Magnetic moments of Tb3Cr3Ag (Pnma)

The starting structure is that of Ca3Au3In (Pnma), with Ca replaced by Tb, Au replaced by Cr, and In replaced by Ag.

Method
VASP relaxed the atoms and the lattice in PBE, with PBE PAW potentials (Cr_pv, Ag, Tb_3), a 520 eV cutoff, Gaussian smearing of 0.1 eV and 2×7×3 k-points along the computed cell's own vectors. The spins are collinear and spin–orbit coupling is left out, so no moment has an orbital part. An atom's moment is the part within a sphere round it, so the atoms' moments needn't add up to the cell's. In a test, such moments on V to Ni lay typically 0.2 to 0.4 μB from measured ordered moments. In a test, a search of spin orders like the one below ended with antiparallel spins for three in four known antiferromagnets, and with parallel ones for seven in eight ferromagnets.

Computing times, on virtual CPUs of a shared Intel Xeon server
Method | k-points | Work | Runs | Total CPU time
PBE (VASP) | 2×7×3 | 1 cell of 28 atoms, relaxed | 7 | 40 h
A total includes any relaxation, mostly from another method's geometry, and further runs for band edges, spin states, other properties or references, whose cells and meshes can differ.

The atoms moved far, or the cell changed much in shape, as it relaxed. So its bonds may not be those of the starting structure. The 4f electrons of Tb are frozen in the core, as in Tb³⁺, so no computed moment includes theirs. By Hund's rules the free ion has 9 μB, from spin and orbit together, and a crystal's field can lower that. The PBE formation energy is against the pure elements, each relaxed by the same method, and has no fitted corrections. In a test on known compounds, such values lay typically 0.05 eV per atom from measured enthalpies, and over 0.18 in one case of ten.

Structure
The crystal is orthorhombic, Pnma (No. 62), with a = 17.347 Å, b = 3.519 Å, c = 10.009 Å. These and the sites are of the conventional cell, and the computed one has 28 atoms.

Element | Site | Position | Spin moment in PBE, without the 4f electrons of Tb (μB)
Cr | 4c | 0.2380, 3/4, 0.2086 | 3.62
Cr | 4c | 0.0372, 1/4, 0.4842 | −0.09
Cr | 4c | 0.4767, 1/4, 0.4476 | 0.10
Ag | 4c | 0.1922, 1/4, 0.4180 | 0.02
Tb | 4c | 0.1602, 1/4, 0.9818 | −0.04
Tb | 4c | 0.0583, 3/4, 0.2507 | −0.04
Tb | 4c | 0.3817, 1/4, 0.1676 | −0.01

Results
Net spin moment of the 28-atom cell, without the 4f electrons of Tb: PBE gives 15.59 μB
Formation energy: PBE gives 0.354 eV/atom
Volume: PBE gives 21.82 Å³ per atom

In PBE the state given has parallel spins, and no gap or one of under 0.1 eV. Its spins started with sizes of 3 μB on Cr. The crystal was first relaxed from a start with parallel spins, and two other patterns of signs were then tried at that geometry. The first state is the one given. The nearest other had antiparallel spins that cancel, and lay 8 meV per atom of Cr above it. So small a difference leaves the true order open. The relaxation kept the symmetry of the atoms and their starting spins. Any distortions of under 0.02 Å were then averaged out.

As the formation energy is positive, the crystal is unstable against its elements in this method.